Relaxed structures: Sr3LaRuZnO8

In Sr3LaRuZnO8, a fraction x of the Sr atoms was replaced by Ba. Every composition used one cell of 14 atoms with 3 of these sites, and the atoms and the lattice relaxed.

Sr3LaRuZnO8 (Amm2), spin-polarized, unstable to distortion according to a learned potential, relaxed in HSE06 (VASP):
{"group": "Amm2", "cell": {"a": 5.562, "b": 5.549, "c": 12.558}, "sites": [["La", "2b", 0.5, 0, 0.784], ["O", "2a", 0, 0, 0.4843], ["O", "2a", 0, 0, 0.8015], ["O", "2b", 0.5, 0, 0.309], ["O", "2b", 0.5, 0, 0.9629], ["O", "8f", 0.2439, 0.2403, 0.6436], ["Ru", "2a", 0, 0, 0.6399], ["Sr", "2a", 0, 0, 0.2848], ["Sr", "2a", 0, 0, 0.9999], ["Sr", "2b", 0.5, 0, 0.4972], ["Zn", "2b", 0.5, 0, 0.141]]}

BaSr2LaRuZnO8 (Amm2), spin-polarized, relaxed in PBEsol (Quantum ESPRESSO):
{"group": "Amm2", "cell": {"a": 5.551, "b": 5.581, "c": 12.689}, "sites": [["Ba", "2a", 0, 0, 0.0031], ["La", "2b", 0.5, 0, 0.2179], ["O", "2a", 0, 0, 0.2032], ["O", "2a", 0, 0, 0.5163], ["O", "2b", 0.5, 0, 0.0388], ["O", "2b", 0.5, 0, 0.6898], ["O", "8f", 0.2492, 0.2389, 0.354], ["Ru", "2a", 0, 0, 0.3603], ["Sr", "2a", 0, 0, 0.7169], ["Sr", "2b", 0.5, 0, 0.5024], ["Zn", "2b", 0.5, 0, 0.8562]]}

BaSr2LaRuZnO8 (Amm2), spin-polarized, relaxed in r2SCAN (VASP):
{"group": "Amm2", "cell": {"a": 5.58, "b": 5.606, "c": 12.821}, "sites": [["Ba", "2a", 0, 0, 0.0034], ["La", "2b", 0.5, 0, 0.2171], ["O", "2a", 0, 0, 0.2036], ["O", "2a", 0, 0, 0.5152], ["O", "2b", 0.5, 0, 0.04], ["O", "2b", 0.5, 0, 0.6903], ["O", "8f", 0.2486, 0.2393, 0.3544], ["Ru", "2a", 0, 0, 0.3603], ["Sr", "2a", 0, 0, 0.7167], ["Sr", "2b", 0.5, 0, 0.5022], ["Zn", "2b", 0.5, 0, 0.8544]]}

Ba2SrLaRuZnO8 (Amm2), spin-polarized, unstable to distortion according to a learned potential, relaxed in PBEsol (Quantum ESPRESSO):
{"group": "Amm2", "cell": {"a": 5.628, "b": 5.6, "c": 12.867}, "sites": [["Ba", "2a", 0, 0, 0.2888], ["Ba", "2b", 0.5, 0, 0.4949], ["La", "2b", 0.5, 0, 0.7799], ["O", "2a", 0, 0, 0.4913], ["O", "2a", 0, 0, 0.802], ["O", "2b", 0.5, 0, 0.3014], ["O", "2b", 0.5, 0, 0.9562], ["O", "8f", 0.2447, 0.2415, 0.6439], ["Ru", "2a", 0, 0, 0.6429], ["Sr", "2a", 0, 0, 0.0033], ["Zn", "2b", 0.5, 0, 0.1428]]}

Ba2SrLaRuZnO8 (Amm2), spin-polarized, unstable to distortion according to a learned potential, relaxed in r2SCAN (VASP):
{"group": "Amm2", "cell": {"a": 5.647, "b": 5.618, "c": 13.048}, "sites": [["Ba", "2a", 0, 0, 0.2891], ["Ba", "2b", 0.5, 0, 0.495], ["La", "2b", 0.5, 0, 0.781], ["O", "2a", 0, 0, 0.4919], ["O", "2a", 0, 0, 0.8], ["O", "2b", 0.5, 0, 0.3026], ["O", "2b", 0.5, 0, 0.9531], ["O", "8f", 0.2444, 0.2423, 0.6434], ["Ru", "2a", 0, 0, 0.6421], ["Sr", "2a", 0, 0, 0.0033], ["Zn", "2b", 0.5, 0, 0.1475]]}

Ba3LaRuZnO8 (Amm2), spin-polarized, relaxed in PBEsol (Quantum ESPRESSO):
{"group": "Amm2", "cell": {"a": 5.61, "b": 5.629, "c": 13.273}, "sites": [["Ba", "2a", 0, 0, 0.0017], ["Ba", "2a", 0, 0, 0.7121], ["Ba", "2b", 0.5, 0, 0.504], ["La", "2b", 0.5, 0, 0.2221], ["O", "2a", 0, 0, 0.2059], ["O", "2a", 0, 0, 0.5059], ["O", "2b", 0.5, 0, 0.0546], ["O", "2b", 0.5, 0, 0.6946], ["O", "8f", 0.2479, 0.2403, 0.3545], ["Ru", "2a", 0, 0, 0.3575], ["Zn", "2b", 0.5, 0, 0.8448]]}

Ba3LaRuZnO8 (Amm2), spin-polarized, relaxed in r2SCAN (VASP):
{"group": "Amm2", "cell": {"a": 5.639, "b": 5.656, "c": 13.395}, "sites": [["Ba", "2a", 0, 0, 0.0016], ["Ba", "2a", 0, 0, 0.712], ["Ba", "2b", 0.5, 0, 0.5042], ["La", "2b", 0.5, 0, 0.2214], ["O", "2a", 0, 0, 0.2065], ["O", "2a", 0, 0, 0.5052], ["O", "2b", 0.5, 0, 0.0556], ["O", "2b", 0.5, 0, 0.6946], ["O", "8f", 0.2474, 0.2407, 0.3547], ["Ru", "2a", 0, 0, 0.3577], ["Zn", "2b", 0.5, 0, 0.8435]]}
